Crystal record: MgZn5B2N6 (I4/mmm)

This crystal was built from Mg3BN3 (Pmmm) by replacing 83.3% of the Mg by Zn in an ordered pattern.

VASP relaxed the cell in r2SCAN, with PBE PAW potentials (B, N, Mg, Zn), a 520 eV cutoff, Gaussian smearing of 0.1 eV. A copy was also relaxed with PBEsol (VASP) and the machine-learned potential MACE-MPA-0.

Computing times, on virtual CPUs of a shared Intel Xeon server
Method | k-points | One run
r2SCAN (VASP) | 8×8×8 | 4.4 min on 6 CPUs
PBEsol (VASP) | 8×8×8 | 4.4 min on 1 CPU
HSE06 (VASP) | 8×8×8 | 85 min on 16 CPUs
MACE-MPA-0 | n/a | under 1 s on 1 CPU
One run is the wall time to compute the 14-atom cell from scratch, at fixed geometry with those k-points, plus any analysis of its bands, orbitals and charges, which differs between methods. HSE06 (VASP) takes its exact exchange from every second k-point along each axis.

Optical values are for the mean permittivity over polarisations, from direct transitions, broadened by 0.1 eV or more, and lack excitons, local fields and phonons. They have a k-mesh of their own (12×12×12), which can leave them a few per cent off. Free electrons have Gaussian fillings of 0.2 eV here, and an assumed damping of 0.1 eV. In tests on transparent crystals, the index at 589 nm was typically 11% too high in PBEsol and 6% too high in r2SCAN. In tests on known metals, the reflectance of orange or red light was typically 5 points off, but up to 30 in coloured ones such as copper and gold. In tests on known crystals, the index and extinction at 193 nm were typically 0.1 off, and at times 0.6. The density of states is a broadened average over interpolated bands, and can be 20% or more from the value at the Fermi level itself.

Property | r2SCAN | PBEsol | MACE-MPA-0
Formation energy (eV/atom) | −0.320 | −0.221 | −0.161
Volume per atom (Å³) | 10.38 | 10.27 | 10.84
Reflectance at 589 nm (%) | 16.3 | 19.0 | n/a
Refractive index at 589 nm | 2.35 | 2.54 | n/a
Extinction coefficient at 193 nm | 1.31 | 1.52 | n/a
Density of states within 0.4 eV of E_F (states/eV per atom) | 0.04 | 0.05 | n/a

It has no band gap in r2SCAN. It has none in HSE06 either.

At 0 K, MACE-MPA-0 finds it unstable, with imaginary vibration at the zone centre (down to 32i cm⁻¹). Its r2SCAN energy of mixing from Mg3BN3 and Zn3BN3 in the P4/mmm structure is −15 meV/atom.

The crystal is tetragonal, I4/mmm (No. 139), with a = 4.313 Å, c = 15.630 Å. Its sites are B 4e (0, 0, 0.2570); N 4c (0, 1/2, 0), 4e (0, 0, 0.1713), 4e (0, 0, 0.3433); Zn 2a (0, 0, 0), 8g (0, 1/2, 0.1265); Mg 2b (0, 0, 1/2).